Ca2CuNiIn4 (Amm2)

This crystal was derived from CaNiIn2 (Cmcm) by replacing 50% of the Ni by Au in an ordered pattern, then replacing Au by Cu.

Our DFT code relaxed the cell in r2SCAN, with our DFT code's soft PAW datasets, plane waves to 500 eV, Gaussian smearing of 0.1 eV. A copy was also relaxed with PBEsol (our DFT code) and the machine-learned potential MACE-MPA-0.

Computing times, on virtual CPUs of a shared AMD EPYC server
Method | k-points | One run
r2SCAN (our DFT code) | 9×9×5 | 2 min on 1 CPU
PBEsol (our DFT code) | 9×9×5 | 74 s on 1 CPU
v2-sregTM (VASP) | 9×9×5 | not given
r2SCAN (our DFT code, second run) | 9×9×5 | 1.7 min on 1 CPU
MACE-MPA-0 | n/a | under 1 s on 1 CPU
One run is the wall time to compute the 8-atom cell from scratch, at fixed geometry with those k-points, plus any analysis of its bands, orbitals and charges, which differs between methods.

The properties listed below are for a state with no moment on Ni. The density of states is a broadened average over interpolated bands, and can be 20% or more from the value at the Fermi level itself.

data_Ca2CuNiIn4
_symmetry_space_group_name_H-M 'Amm2'
_symmetry_Int_Tables_number 38
_cell_length_a 7.521
_cell_length_b 4.35
_cell_length_c 10.607
_cell_angle_alpha 90
_cell_angle_beta 90
_cell_angle_gamma 90
loop_
_atom_site_label
_atom_site_fract_x
_atom_site_fract_y
_atom_site_fract_z
Ca1 0.5 0 0.0635
Ca2 0 0 0.9387
Cu1 0.5 0 0.7804
Ni1 0 0 0.2175
In1 0.2988 0 0.3515
In2 0.1944 0 0.6484

Property | r2SCAN | PBEsol | MACE-MPA-0
Formation energy (eV/atom) | −0.424 | −0.384 | −0.359
Volume per atom (Å³) | 21.69 | 21.10 | 22.24
Bulk modulus (GPa) | n/a | 63 | 49
Density of states at E_F (states/eV per atom) | 0.37 | 0.40 | n/a
Shear modulus (GPa) | n/a | 36 | 28
Debye temperature from elasticity (K) | n/a | 281 | 251
Highest phonon at Γ (cm⁻¹) | 190 | 193 | 166

It has no band gap in r2SCAN.

At 0 K, r2SCAN finds no imaginary vibration at the zone centre.